Computed properties of MgSnZn4O6 (Cm)

MgSnZn4O6 was derived from MgZn2O3 (Cm; itself made from ZnO by substitution) by replacing 50% of the Mg by Sn in an ordered pattern.

VASP relaxed the cell in PBE, with PBE PAW potentials (O, Mg, Zn, Sn_d), a 520 eV cutoff, Gaussian smearing of 0.02 eV. That geometry also served for the hybrid HSE06 (VASP). A copy was also relaxed with the machine-learned potential SevenNet-l3i5.

Computing times, on virtual CPUs of a shared server
Method | k-points | One run
PBE (VASP) | 7×7×3 | not given
rSCAN (GPAW) | 7×7×3 | 13 min on 8 CPUs
HSE06 (VASP) | 4×4×2 | not given
SevenNet-l3i5 | n/a | under 1 s on 1 CPU
One run is the wall time to compute the 12-atom cell from scratch, at fixed geometry with those k-points, plus any analysis of its bands, orbitals and charges, which differs between methods.

The crystal is monoclinic (Cm). Its primitive cell in extended XYZ format, in Å:
12
Lattice="0 0 -3.3618 1.729 -5.8954 1.6809 -8.11 0.2604 0" pbc="T T T"
O -4.994 -4.305 -1.681
O -5.912 -0.753 -1.681
O 0.502 -5.839 0
O -0.258 -2.538 0
O -3.355 -1.959 0
O -2.014 -4.638 -1.681
Sn -6.918 -2.619 -1.681
Mg -0.99 -4.457 0
Zn -5.604 -5.117 0
Zn -1.562 -1.025 0
Zn -4.792 -0.454 0
Zn -3.431 -3.118 -1.681

Property | Method and value
Band gap (eV) | PBE gives 0.60, HSE06 gives 1.49
Formation energy (eV/atom) | PBE gives −1.516, SevenNet-l3i5 gives −1.505
Volume per atom (Å³) | PBE gives 13.27, SevenNet-l3i5 gives 13.35
Harmonic-mean electron mass (m_e) | PBE gives 0.403
Harmonic-mean hole mass (m_e) | PBE gives 2.36

In PBE the gap is indirect; the valence edge is mainly O p and Sn s; the conduction edge is mainly Zn s, O p and O s. Local-orbital LDA in the program SIESTA disagrees on the volume per atom, giving 12.15 Å³.

At 0 K, local-orbital LDA in the program SIESTA finds no imaginary vibration at the zone centre, though SevenNet-l3i5 finds it unstable against strain.